Relaxed structures: Be2Sn2P3As

In Be2Sn2P3As, one Sn atom in 12 was replaced by Si or Pb. All runs used one cell of 48 atoms, in which the atoms and the lattice relaxed.

Be2Sn2P3As (C2), relaxed in HSE06 (our DFT code):
{"group": "C2", "cell": {"a": 12.208, "b": 5.444, "c": 5.442, "beta": 116.29}, "sites": [["As", "2a", 0, 0.2004, 0], ["Be", "4c", 0.1286, 0.0007, 0.3873], ["P", "2b", 0, 0.8087, 0.5], ["P", "4c", 0.2499, 0.2568, 0.7006], ["Sn", "4c", 0.1259, 0.5127, 0.872]]}

Be2Sn2P3As (C2), relaxed in N12 (VASP):
{"group": "C2", "cell": {"a": 12.086, "b": 5.391, "c": 5.387, "beta": 116.33}, "sites": [["As", "2a", 0, 0.1962, 0], ["Be", "4c", 0.1289, 0.0006, 0.3882], ["P", "2b", 0, 0.8118, 0.5], ["P", "4c", 0.2499, 0.2572, 0.6979], ["Sn", "4c", 0.1258, 0.513, 0.8721]]}

Si substituting for Sn in Be2Sn2P3As (C2), 1 in 12, relaxed in HSE06 (our DFT code):
48
Lattice="-3.6782 -8.1272 -4.8502 -3.6714 8.1236 -4.8493 4.7948 0.0015 -9.7137" pbc="T T T"
Be -1.956 0.003 -17.538
P -1.177 -4.03 -16.027
P -1.206 1.396 -16.02
As 1.118 3.794 -14.561
Sn -0.67 0.074 -13.955
Sn -0.717 -5.348 -13.943
Sn -0.721 5.488 -13.932
P -2.596 -1.321 -13.122
Be 1.787 -2.69 -12.713
Be -4.288 0.002 -12.672
Be 1.775 2.684 -12.715
P -0.06 -3.722 -12.16
P -0.074 1.687 -12.137
P -0.119 7.088 -12.113
Be -1.899 -2.706 -11.599
Be -1.91 2.719 -11.575
P -3.591 -4.025 -11.167
P 2.477 -1.319 -11.17
P -3.578 1.383 -11.126
Sn 0.559 -5.315 -10.327
Sn 0.554 0.072 -10.333
Sn 0.558 5.462 -10.33
As -1.259 -7.033 -9.704
As -1.281 -1.633 -9.712
As -1.309 3.793 -9.685
Sn -3.138 -5.383 -9.109
Sn -3.144 5.516 -9.091
Sn -3.105 0.057 -9.033
P 1.036 1.402 -8.255
P 1.022 -3.999 -8.228
P -5.048 -1.32 -8.239
P -5.006 4.068 -8.234
Be -0.683 -2.672 -7.806
Be -0.667 2.688 -7.79
P -2.5 -3.769 -7.291
P -2.456 7.096 -7.283
P -2.423 1.545 -7.121
Be -4.285 -2.681 -6.716
Be 1.71 0.018 -6.711
Be -4.278 2.668 -6.703
P -0.081 -1.206 -6.25
Sn -1.842 -5.358 -5.472
Si -1.83 0.07 -5.476
Sn -1.835 5.486 -5.475
As -3.695 -7.053 -4.886
As -3.517 -1.51 -4.9
P -1.399 1.277 -3.567
Be -0.643 -0.007 -1.936

Si substituting for Sn in Be2Sn2P3As (C2), 1 in 12, relaxed in PBEsol (our DFT code):
48
Lattice="-3.6744 -8.1019 -4.8369 -3.6664 8.0965 -4.8338 4.7824 0.0005 -9.6797" pbc="T T T"
Be -1.966 0 -17.478
P -1.171 -4.017 -15.997
P -1.205 1.389 -15.988
As 1.112 3.756 -14.512
Sn -0.722 -5.333 -13.9
Sn -0.672 0.073 -13.911
Sn -0.725 5.47 -13.887
P -2.604 -1.317 -13.064
Be 1.781 -2.684 -12.672
Be 1.774 2.672 -12.668
Be -4.282 -0.001 -12.629
P -0.064 -3.686 -12.125
P -0.077 1.703 -12.097
P -0.128 7.086 -12.069
Be -1.901 -2.7 -11.565
Be -1.911 2.709 -11.543
P -3.581 -4.013 -11.151
P 2.478 -1.316 -11.152
P -3.565 1.376 -11.108
Sn 0.555 -5.296 -10.294
Sn 0.549 0.069 -10.298
Sn 0.554 5.441 -10.296
As -1.26 -7.035 -9.674
As -1.283 -1.653 -9.679
As -1.311 3.755 -9.654
Sn -3.135 -5.365 -9.079
Sn -3.142 5.496 -9.062
Sn -3.103 0.053 -9.003
P 1.006 -3.984 -8.182
P -5.057 -1.314 -8.193
P 1.018 1.398 -8.209
P -5.007 4.05 -8.186
Be -0.683 -2.663 -7.772
Be -0.673 2.679 -7.761
P -2.5 -3.735 -7.265
P -2.453 7.096 -7.261
P -2.42 1.554 -7.091
Be -4.283 -2.67 -6.695
Be 1.699 0.014 -6.691
Be -4.271 2.652 -6.686
P -0.083 -1.195 -6.246
Sn -1.842 -5.343 -5.453
Si -1.83 0.067 -5.456
Sn -1.833 5.469 -5.455
As -3.694 -7.058 -4.876
As -3.507 -1.523 -4.887
P -1.407 1.27 -3.549
Be -0.644 -0.005 -1.938

Si substituting for Sn in Be2Sn2P3As (C2), 1 in 12, relaxed in r2SCAN (our DFT code):
48
Lattice="-3.6813 -8.146 -4.8629 -3.6922 8.1517 -4.8642 4.8156 -0.0025 -9.7452" pbc="T T T"
Be -1.96 0.006 -17.593
P -1.172 -4.038 -16.08
P -1.21 1.403 -16.069
As 1.124 3.809 -14.607
Sn -0.707 -5.361 -13.988
Sn -0.664 0.075 -14
Sn -0.724 5.506 -13.978
P -2.6 -1.32 -13.163
Be 1.803 -2.698 -12.754
Be 1.782 2.69 -12.759
Be -4.299 0.007 -12.711
P -0.052 -3.727 -12.197
P -0.073 1.694 -12.173
P -0.127 7.112 -12.148
Be -1.897 -2.709 -11.634
Be -1.916 2.731 -11.611
P -3.597 -4.029 -11.198
P 2.489 -1.325 -11.204
P -3.591 1.391 -11.157
Sn 0.572 -5.33 -10.36
Sn 0.561 0.07 -10.366
Sn 0.562 5.475 -10.364
As -1.255 -7.048 -9.731
As -1.281 -1.632 -9.739
As -1.312 3.807 -9.715
Sn -3.141 -5.394 -9.133
Sn -3.11 0.059 -9.059
Sn -3.156 5.53 -9.119
P 1.031 -4.011 -8.253
P -5.065 -1.315 -8.262
P 1.038 1.406 -8.282
P -5.027 4.084 -8.255
Be -0.681 -2.679 -7.83
Be -0.669 2.699 -7.813
P -2.504 -3.776 -7.308
P -2.472 7.121 -7.306
P -2.432 1.553 -7.138
Be -4.294 -2.681 -6.737
Be 1.717 0.018 -6.734
Be -4.294 2.68 -6.72
P -0.084 -1.207 -6.266
Sn -1.84 -5.372 -5.486
Si -1.834 0.072 -5.494
Sn -1.844 5.503 -5.492
As -3.701 -7.069 -4.9
As -3.524 -1.503 -4.914
P -1.406 1.28 -3.582
Be -0.645 -0.008 -1.943

Pb substituting for Sn in Be2Sn2P3As (C2), 1 in 12, relaxed in HSE06 (our DFT code):
48
Lattice="-3.7041 -8.1782 -4.8848 -3.7055 8.1797 -4.8863 4.8223 0.0005 -9.7766" pbc="T T T"
Be -1.933 0.006 -17.653
P -1.23 -4.049 -16.123
P -1.215 1.399 -16.121
As 1.063 -1.674 -14.645
Sn -0.732 -5.381 -14.035
Sn -0.744 0.066 -14.031
Sn -0.728 5.521 -14.038
P -2.678 -1.323 -13.191
Be 1.744 -2.724 -12.758
Be -4.374 0.005 -12.769
Be 1.749 2.737 -12.764
P -0.094 -3.779 -12.207
P -0.091 1.68 -12.219
P -0.071 7.14 -12.226
Be -1.936 -2.72 -11.663
Be -1.934 2.728 -11.667
P -3.632 -4.054 -11.231
P 2.485 -1.325 -11.234
P -3.641 1.402 -11.247
Sn 0.555 -5.394 -10.4
Sn 0.554 0.07 -10.401
Sn 0.554 5.531 -10.4
As -1.302 -7.088 -9.776
As -1.292 -1.629 -9.772
As -1.282 3.82 -9.778
Sn -3.141 0.078 -9.159
Sn -3.138 -5.374 -9.136
Sn -3.135 5.516 -9.15
P 1.05 -4.062 -8.32
P -5.063 -1.324 -8.314
P 1.05 1.395 -8.312
Be -0.642 -2.729 -7.886
Be -0.645 2.734 -7.891
P -2.513 1.73 -7.38
P -2.489 -3.758 -7.327
P -2.509 7.135 -7.329
Be -4.348 -2.73 -6.784
Be 1.789 -0.002 -6.788
Be -4.351 2.744 -6.788
P 0.126 -1.361 -6.369
Sn -1.854 -5.375 -5.515
Pb -1.862 0.068 -5.512
Sn -1.856 5.521 -5.513
As -3.696 -7.081 -4.873
As -3.702 3.82 -4.889
P -1.376 -4.04 -3.428
P -1.355 1.437 -3.369
Be -0.638 0.009 -1.877

Pb substituting for Sn in Be2Sn2P3As (C2), 1 in 12, relaxed in PBEsol (our DFT code):
48
Lattice="-3.7026 -8.1558 -4.8745 -3.6886 8.1431 -4.8638 4.802 -0.0022 -9.7375" pbc="T T T"
Be -1.938 -0.009 -17.583
P -1.227 -4.049 -16.08
P -1.209 1.383 -16.079
As 1.047 -1.704 -14.589
Sn -0.739 -5.373 -13.984
Sn -0.751 0.057 -13.977
Sn -0.727 5.494 -13.978
P -2.683 -1.331 -13.129
Be 1.734 -2.723 -12.706
Be -4.364 -0.008 -12.719
Be 1.737 2.721 -12.706
P -0.103 -3.75 -12.168
P -0.095 1.683 -12.172
P -0.073 7.123 -12.175
Be -1.94 -2.722 -11.624
Be -1.931 2.707 -11.628
P -3.622 -4.048 -11.21
P 2.478 -1.325 -11.211
P -3.622 1.388 -11.224
Sn 0.54 -5.38 -10.364
Sn 0.547 0.064 -10.359
Sn 0.55 5.504 -10.356
As -1.308 -7.094 -9.745
As -1.296 -1.654 -9.74
As -1.282 3.771 -9.741
Sn -3.136 -5.364 -9.107
Sn -3.138 0.07 -9.128
Sn -3.121 5.488 -9.11
P 1.031 -4.048 -8.276
P -5.061 -1.329 -8.269
P 1.033 1.388 -8.265
Be -0.649 -2.726 -7.857
Be -0.643 2.72 -7.852
P -2.508 1.736 -7.36
P -2.49 -3.735 -7.304
P -2.494 7.121 -7.299
Be -4.342 -2.73 -6.766
Be 1.779 -0.003 -6.765
Be -4.339 2.725 -6.764
P 0.134 -1.364 -6.366
Sn -1.859 -5.365 -5.497
Pb -1.861 0.063 -5.49
Sn -1.85 5.499 -5.488
As -3.695 -7.087 -4.864
As -3.69 3.775 -4.87
P -1.382 -4.03 -3.407
P -1.358 1.432 -3.333
Be -0.636 0.003 -1.872

Pb substituting for Sn in Be2Sn2P3As (C2), 1 in 12, relaxed in r2SCAN (our DFT code):
48
Lattice="-3.7163 -8.2031 -4.9047 -3.7077 8.1995 -4.9053 4.8192 0.0029 -9.806" pbc="T T T"
Be -1.954 0.006 -17.716
P -1.241 -4.065 -16.177
P -1.227 1.401 -16.18
As 1.109 -7.099 -14.701
As 1.048 -1.683 -14.691
Sn -0.746 -5.397 -14.081
Sn -0.757 0.066 -14.078
Sn -0.736 5.536 -14.086
P -2.689 -1.333 -13.238
Be 1.737 -2.731 -12.802
Be -4.385 0.005 -12.817
Be 1.741 2.75 -12.805
P -0.105 -3.788 -12.252
P -0.097 1.681 -12.259
P -0.079 7.153 -12.266
Be -1.949 -2.729 -11.702
Be -1.941 2.736 -11.709
P -3.646 -4.068 -11.274
P 2.479 -1.329 -11.275
P -3.647 1.403 -11.29
Sn 0.542 -5.405 -10.434
Sn 0.546 0.069 -10.433
Sn 0.548 5.543 -10.432
As -1.313 -7.108 -9.81
As -1.303 -1.634 -9.808
As -1.292 3.827 -9.814
Sn -3.151 -5.389 -9.172
Sn -3.154 0.075 -9.195
Sn -3.14 5.529 -9.181
P 1.042 -4.072 -8.345
P -5.078 -1.333 -8.343
P 1.041 1.399 -8.339
Be -0.654 -2.736 -7.917
Be -0.651 2.747 -7.919
P -2.5 -3.776 -7.353
P -2.521 1.734 -7.415
P -2.507 7.15 -7.357
Be -4.36 -2.738 -6.808
Be 1.785 0.003 -6.808
Be -4.358 2.751 -6.812
P 0.128 -1.373 -6.396
Sn -1.866 -5.394 -5.532
Pb -1.87 0.067 -5.53
Sn -1.861 5.536 -5.531
As -3.707 3.828 -4.908
P -1.38 -4.056 -3.442
P -1.357 1.442 -3.372
Be -0.637 0.007 -1.882

Pb substituting for Sn in Be2Sn2P3As (C2), 1 in 12, relaxed in N12 (VASP):
48
Lattice="-3.6628 -8.0977 -4.8312 -3.6631 8.0978 -4.8312 4.7751 0 -9.6733" pbc="T T T"
Be -1.903 0.003 -17.457
P -1.202 -4.009 -15.96
P -1.187 1.387 -15.962
As 1.05 -1.688 -14.484
Sn -0.716 -5.332 -13.884
Sn -0.73 0.067 -13.879
Sn -0.711 5.47 -13.888
P -2.649 -1.308 -13.032
Be 1.734 -2.701 -12.616
Be -4.319 0.002 -12.623
Be 1.735 2.708 -12.621
P -0.089 -3.725 -12.077
P -0.084 1.673 -12.087
P -0.062 7.084 -12.093
Be -1.913 -2.695 -11.539
Be -1.908 2.697 -11.546
P -3.585 -4.011 -11.12
P 2.465 -1.308 -11.13
P -3.589 1.389 -11.138
Sn 0.553 -5.342 -10.288
Sn 0.553 0.071 -10.288
Sn 0.551 5.479 -10.285
As -1.283 -7.044 -9.669
As -1.274 -1.634 -9.667
As -1.266 3.757 -9.673
Sn -3.103 0.078 -9.061
Sn -3.1 -5.32 -9.038
Sn -3.095 5.465 -9.047
P 1.038 -4.018 -8.219
P -5.012 -1.309 -8.209
P 1.033 1.383 -8.21
Be -0.632 -2.704 -7.799
Be -0.632 2.708 -7.799
P -2.484 1.733 -7.305
P -2.46 -3.707 -7.247
P -2.477 7.081 -7.247
Be -4.301 -2.706 -6.716
Be 1.774 -0.001 -6.721
Be -4.304 2.718 -6.716
P 0.14 -1.348 -6.317
Sn -1.833 -5.323 -5.455
Pb -1.844 0.068 -5.451
Sn -1.834 5.471 -5.454
As -3.652 -7.035 -4.82
As -3.659 3.759 -4.833
P -1.365 -3.998 -3.382
P -1.344 1.427 -3.311
Be -0.632 0.005 -1.858
